Relaxed structures: CeCuSi

In CeCuSi, every Ce atom was replaced by La or Nd. Each began in the structure of CeCuSi, and the atoms and the lattice relaxed within its symmetry.

CeCuSi (P63/mmc), spin-polarized, relaxed in PBEsol+U:
{"group": "P6_3/mmc", "cell": {"a": 4.087, "c": 7.908}, "sites": [["Ce", "2a", 0, 0, 0], ["Cu", "2c", "1/3", "2/3", 0.25], ["Si", "2d", "1/3", "2/3", 0.75]]}

LaCuSi (P63/mmc), relaxed in PBEsol+U:
{"group": "P6_3/mmc", "cell": {"a": 4.177, "c": 8.228}, "sites": [["Cu", "2c", "1/3", "2/3", 0.25], ["La", "2a", 0, 0, 0], ["Si", "2d", "1/3", "2/3", 0.75]]}

LaCuSi (P63/mmc), relaxed in HISS:
{"group": "P6_3/mmc", "cell": {"a": 4.281, "c": 8.155}, "sites": [["Cu", "2c", "1/3", "2/3", 0.25], ["La", "2a", 0, 0, 0], ["Si", "2d", "1/3", "2/3", 0.75]]}

NdCuSi (P63/mmc), spin-polarized, relaxed in PBEsol+U:
{"group": "P6_3/mmc", "cell": {"a": 4.132, "c": 7.934}, "sites": [["Cu", "2c", "1/3", "2/3", 0.25], ["Nd", "2a", 0, 0, 0], ["Si", "2d", "1/3", "2/3", 0.75]]}

NdCuSi (P63/mmc), spin-polarized, relaxed in HISS:
{"group": "P6_3/mmc", "cell": {"a": 4.22, "c": 7.863}, "sites": [["Cu", "2c", "1/3", "2/3", 0.25], ["Nd", "2a", 0, 0, 0], ["Si", "2d", "1/3", "2/3", 0.75]]}

NdCuSi (P63/mmc), spin-polarized, relaxed in HSE06:
{"group": "P6_3/mmc", "cell": {"a": 4.222, "c": 7.865}, "sites": [["Cu", "2c", "1/3", "2/3", 0.25], ["Nd", "2a", 0, 0, 0], ["Si", "2d", "1/3", "2/3", 0.75]]}
